Relaxed structures: MgZn3S2Te2

In MgZn3S2Te2, a fraction x of the Mg atoms was replaced by Hg. Every composition used one cell of 16 atoms with 2 of these sites, and the atoms and the lattice relaxed.

MgZn3S2Te2 (Cm), relaxed in PBEsol (VASP):
{"group": "Cm", "cell": {"a": 7.054, "b": 4.077, "c": 13.818, "beta": 99.86}, "sites": [["Mg", "2a", 0.1262, 0.5, 0.879], ["S", "2a", 0.1826, 0, 0.5463], ["S", "2a", 0.443, 0, 0.3287], ["Te", "2a", 0.1936, 0.5, 0.0826], ["Te", "2a", 0.4283, 0.5, 0.7851], ["Zn", "2a", 0.1253, 0, 0.3757], ["Zn", "2a", 0.3651, 0.5, 0.5932], ["Zn", "2a", 0.3859, 0, 0.1594]]}

HgZn3S2Te2 (Cm), relaxed in PBEsol (VASP):
{"group": "Cm", "cell": {"a": 7.102, "b": 4.108, "c": 13.845, "beta": 99.93}, "sites": [["Hg", "2a", 0.3714, 0, 0.1151], ["S", "2a", 0.0575, 0.5, 0.672], ["S", "2a", 0.318, 0.5, 0.4551], ["Te", "2a", 0.0721, 0, 0.2171], ["Te", "2a", 0.3056, 0, 0.915], ["Zn", "2a", 0.1144, 0.5, 0.8411], ["Zn", "2a", 0.1358, 0, 0.4092], ["Zn", "2a", 0.3752, 0.5, 0.6253]]}
